Li4FeOsO6 (C2)

The starting structure is that of Li4RuCoO6 (C2), with Co replaced by Fe, and Ru replaced by Os.

Method
VASP relaxed the atoms and the lattice in PBE+U, with PBE PAW potentials (Li_sv, O, Fe_pv, Os), a 520 eV cutoff, Gaussian smearing of 0.05 eV, U = 5.3 eV on Fe d and 5×5×5 k-points along the computed cell's own vectors. r2SCAN was run once at that geometry, with no U, from the same starting spins. The spins are collinear and spin–orbit coupling is left out, so no moment has an orbital part. An atom's moment is the part within a sphere round it, so the atoms' moments needn't add up to the cell's. In a test, such moments on V to Ni lay typically 0.2 to 0.4 μB from measured ordered moments. In a test, a search of spin orders like the one below ended with antiparallel spins for three in four known antiferromagnets, and with parallel ones for seven in eight ferromagnets.

Computing times, on virtual CPUs of a shared Intel Xeon server
Method | k-points | Work | Runs | Total CPU time
PBE+U (VASP) | 5×5×5 | 1 cell of 12 atoms, relaxed | 7 | 61 min
r2SCAN (VASP) | 5×5×5 | 1 cell of 12 atoms, fixed geometry | 1 | 19 min
A total includes any relaxation, mostly from another method's geometry, and further runs for band edges, spin states, other properties or references, whose cells and meshes can differ.

The PBE+U formation energy is against the pure elements, each relaxed by the same method but with no U on Fe. It includes the fitted corrections of Wang et al. (2021) that the Materials Project uses: −0.687 eV for each O and −2.256 eV for each Fe. In a test on known compounds, such values lay typically 0.05 eV per atom from measured enthalpies, and over 0.18 in one case of ten. It doesn't show whether the crystal is stable against other compounds.

Structure
The crystal is monoclinic, C2 (No. 5), with a = 5.161 Å, b = 8.909 Å, c = 5.156 Å, β = 109.8°. These and the sites are of the conventional cell, and the computed one has 12 atoms.

Element | Site | Position | Spin moment in PBE+U (μB) | Spin moment in r2SCAN (μB)
Li | 2a | 0, 0.6728, 0 | 0.00 | 0.00
Li | 2a | 0, 0.3318, 0 | 0.00 | 0.00
Li | 2a | 0, 0.9937, 0 | 0.00 | 0.00
Li | 2b | 0, 0.8333, 1/2 | 0.00 | 0.00
O | 4c | 0.2281, 0.3301, 0.7354 | −0.02 | 0.00
O | 4c | 0.2475, 0.0104, 0.7321 | −0.03 | −0.01
O | 4c | 0.2419, 0.1604, 0.2701 | −0.03 | 0.00
Fe | 2b | 0, 0.5002, 1/2 | 4.22 | 4.05
Os | 2b | 0, 0.1664, 1/2 | −2.00 | −2.09

Results
Net spin moment of the 12-atom cell: PBE+U gives 2.00 μB, r2SCAN gives 2.00 μB
Formation energy: PBE+U gives −1.976 eV/atom
Volume: PBE+U gives 9.29 Å³ per atom

In PBE+U the state given has antiparallel spins that don't cancel, and a gap at the computed k-points. Its spins started with sizes of 5 μB on Fe and 1 μB on Os. The crystal was first relaxed from a start with parallel spins, and two other patterns of signs were then tried at that geometry. The lower lay 63 meV per atom of Fe or Os below the first state, so it was relaxed in its turn and is the one given. The first had parallel spins, with a net moment of 8.00 μB for this cell. An order that wasn't tried may lie lower. The relaxation kept the symmetry of the atoms and their starting spins. Any distortions of under 0.02 Å were then averaged out.